Relaxed structures: Mg2ZrO4

The amount of N in Mg2ZrO4 was varied, by putting it in place of one O atom in cells of 56, 28 and 14 atoms. In each cell the atoms and the lattice relaxed.

Mg2ZrO4 (I-42d), relaxed in r2SCAN:
{"group": "I-42d", "cell": {"a": 7.267, "c": 7.182}, "sites": [["Mg", "8d", 0.1149, 0.25, 0.125], ["O", "16e", 0.0274, 0.7306, 0.893], ["Zr", "4b", 0, 0, 0.5]]}

N substituting for O in Mg2ZrO4 (I-42d), 3.12% N, spin-polarized, relaxed in r2SCAN:
56
Lattice="0.0022 -7.2858 -7.2143 -7.2669 0.0347 7.1822 -7.3044 0.0074 -7.2194" pbc="T T T"
O -7.499 -5.596 -11.876
Zr -7.268 -7.258 -10.835
O -5.601 -7.068 -9.792
Zr -7.323 -3.637 -8.998
O -3.443 -5.308 -8.261
N -10.756 -5.319 -8.231
Mg -9.068 -6.498 -8.114
Mg -1.831 -6.439 -8.13
O -7.482 -5.323 -7.985
O -7.087 -1.948 -7.997
Zr -10.947 -3.562 -7.145
O -5.326 -7.077 -6.45
O -12.538 -6.994 -6.544
Mg -6.443 -5.453 -6.323
Mg -8.124 -1.766 -6.338
O -5.322 -3.833 -6.202
O -9.225 -3.378 -6.178
Zr -10.893 -7.23 -5.456
O -7.491 -5.598 -4.671
O -7.059 -1.608 -4.7
Mg -5.475 -2.765 -4.559
Mg -1.825 -4.493 -4.5
Mg -9.081 -4.445 -4.539
Mg -12.773 -2.772 -4.492
O -10.71 -5.559 -4.413
O -3.447 -5.607 -4.395
O -11.142 -1.661 -4.4
O -3.858 -1.647 -4.389
O -5.65 -3.81 -2.92
O -8.953 -3.41 -2.872
Mg -4.531 -5.43 -2.76
O -12.914 -3.818 -2.842
O -1.719 -3.478 -2.801
Mg -11.751 -5.415 -2.742
Mg -10.081 -1.798 -2.746
Mg -2.836 -1.834 -2.71
O -5.626 -7.069 -2.63
O -8.927 -0.213 -2.588
Zr -7.282 -3.611 -1.838
O -11.112 -1.93 -1.077
O -3.858 -1.949 -1.034
Mg -12.727 -0.795 -0.967
Mg -5.467 -0.815 -0.912
O -7.472 -5.286 -0.805
O -7.072 -1.955 -0.779
Zr -10.911 -3.604 -0.041
O -9.201 -0.214 0.785
O -1.978 -0.183 0.75
Mg -6.426 -5.427 0.856
Mg -8.095 -1.836 0.896
O -9.25 -3.425 1.015
O -5.326 -3.804 1.064
Zr -3.648 0.01 1.787
O -7.098 -1.691 2.581
Zr -7.306 0.01 3.57
O -8.971 -0.181 4.615

N substituting for O in Mg2ZrO4 (I-42d), 3.12% N, spin-polarized, relaxed in PBEsol:
56
Lattice="0.0019 -7.2674 -7.2519 -7.2482 0.0412 7.2127 -7.2914 0.006 -7.256" pbc="T T T"
O -7.471 -5.585 -11.939
Zr -7.25 -7.239 -10.893
O -5.595 -7.059 -9.84
Zr -7.313 -3.627 -9.045
N -10.761 -5.319 -8.254
O -3.447 -5.29 -8.306
Mg -9.054 -6.47 -8.161
Mg -1.83 -6.419 -8.172
O -7.458 -5.301 -8.027
O -7.082 -1.95 -8.036
Zr -10.928 -3.561 -7.189
O -12.5 -6.968 -6.6
O -5.312 -7.071 -6.483
Mg -6.425 -5.439 -6.358
Mg -8.117 -1.761 -6.372
O -5.303 -3.816 -6.234
O -9.216 -3.377 -6.214
Zr -10.861 -7.198 -5.504
O -7.465 -5.581 -4.697
O -7.048 -1.595 -4.732
Mg -9.063 -4.432 -4.567
Mg -5.459 -2.752 -4.587
Mg -1.82 -4.491 -4.522
Mg -12.746 -2.752 -4.516
O -3.449 -5.599 -4.413
O -10.697 -5.545 -4.444
O -11.109 -1.647 -4.417
O -3.841 -1.628 -4.421
O -12.893 -3.793 -2.859
O -5.634 -3.787 -2.937
O -8.927 -3.405 -2.893
Mg -11.729 -5.396 -2.763
Mg -4.521 -5.417 -2.765
O -1.719 -3.484 -2.813
Mg -10.051 -1.788 -2.761
O -5.621 -7.061 -2.655
Mg -2.831 -1.828 -2.731
O -8.901 -0.197 -2.605
Zr -7.263 -3.599 -1.858
O -11.074 -1.923 -1.084
O -3.841 -1.953 -1.047
Mg -12.697 -0.793 -0.984
Mg -5.454 -0.82 -0.916
O -7.446 -5.262 -0.818
O -7.066 -1.955 -0.79
Zr -10.883 -3.59 -0.048
Mg -6.405 -5.4 0.85
O -9.17 -0.196 0.787
O -1.981 -0.169 0.755
Mg -8.077 -1.831 0.896
O -9.234 -3.424 1.016
O -5.311 -3.77 1.068
Zr -3.642 0.013 1.798
O -7.097 -1.684 2.595
Zr -7.293 0.014 3.581
O -8.946 -0.167 4.634

N substituting for O in Mg2ZrO4 (I-42d), 6.25% N, spin-polarized, relaxed in r2SCAN:
28
Lattice="-0.0388 -0.027 -7.2173 -0.0419 7.2799 0.0267 7.3074 -0.0421 0.0384" pbc="T T T"
Zr 3.592 3.65 -7.103
O 1.993 0.211 -6.494
O 5.288 6.993 -6.37
Mg 0.807 1.793 -6.317
Mg 6.43 5.397 -6.254
O 1.909 3.418 -6.117
O 5.298 3.812 -6.103
Zr 3.642 -0.025 -5.412
O 7.063 1.604 -4.624
O 0.154 5.601 -4.637
Mg 5.459 2.745 -4.464
Mg 1.751 4.478 -4.479
O 3.825 1.639 -4.366
O 3.382 5.584 -4.344
Zr 7.242 7.22 -3.556
O 1.573 3.42 -2.854
O 5.553 3.761 -2.764
Mg 2.734 1.821 -2.726
Mg 4.432 5.401 -2.677
O 1.645 0.181 -2.591
O 5.596 6.985 -2.507
Zr 7.249 3.592 -1.737
N 3.825 1.929 -0.986
O 3.413 5.297 -1
Mg 5.506 0.739 -0.862
Mg 1.804 6.44 -0.897
O 7.103 1.908 -0.719
O 0.191 5.303 -0.741

N substituting for O in Mg2ZrO4 (I-42d), 6.25% N, spin-polarized, relaxed in PBEsol:
28
Lattice="-0.0442 -0.0345 -7.2496 -0.0469 7.2542 0.0345 7.2935 -0.0469 0.0442" pbc="T T T"
Zr 3.577 3.617 -7.132
O 1.992 0.2 -6.532
O 5.275 6.971 -6.384
Mg 0.804 1.784 -6.347
Mg 6.405 5.364 -6.272
O 1.904 3.412 -6.136
O 5.271 3.777 -6.121
Zr 3.636 -0.025 -5.442
O 0.136 5.578 -4.652
O 7.058 1.59 -4.637
Mg 5.443 2.719 -4.476
Mg 1.746 4.464 -4.491
O 3.803 1.619 -4.377
O 3.377 5.574 -4.354
Zr 7.221 7.186 -3.561
O 1.565 3.413 -2.858
O 5.533 3.727 -2.766
Mg 2.725 1.806 -2.723
Mg 4.42 5.378 -2.683
O 1.631 0.164 -2.603
O 5.585 6.964 -2.505
Zr 7.23 3.573 -1.741
N 3.793 1.907 -0.967
O 3.413 5.268 -0.997
Mg 5.488 0.74 -0.863
Mg 1.799 6.408 -0.896
O 7.095 1.903 -0.715
O 0.179 5.274 -0.739

N substituting for O in Mg2ZrO4 (I-42d), 12.5% N, spin-polarized, relaxed in r2SCAN:
14
Lattice="-3.678 3.7127 3.6076 3.7503 -3.6696 3.6365 3.5994 3.5909 -3.5649" pbc="T T T"
N 3.848 1.945 -0.989
O 5.318 -0.289 0.804
O 2.013 0.187 0.77
Mg 0.836 1.796 0.899
Mg -0.92 5.524 0.892
O 1.975 3.394 1.13
Zr 3.68 -0.018 1.852
O -0.209 1.685 2.562
Mg -1.805 2.847 2.693
Mg 1.821 4.456 2.776
O 3.515 -1.703 2.88
O 3.915 1.65 2.889
Zr 0.034 0.083 3.695
O 1.739 0.241 4.691

N substituting for O in Mg2ZrO4 (I-42d), 12.5% N, spin-polarized, relaxed in PBEsol:
14
Lattice="-3.6719 3.7077 3.6228 3.7508 -3.6552 3.6489 3.5861 3.5695 -3.5703" pbc="T T T"
N 3.82 1.927 -0.973
O 5.315 -0.281 0.817
O 2.011 0.178 0.769
Mg 0.836 1.794 0.901
Mg -0.923 5.503 0.91
O 1.973 3.393 1.144
Zr 3.677 -0.014 1.854
O -0.195 1.678 2.573
Mg -1.798 2.834 2.702
Mg 1.812 4.451 2.793
O 3.519 -1.684 2.89
O 3.902 1.636 2.907
Zr 0.037 0.08 3.706
O 1.731 0.233 4.709
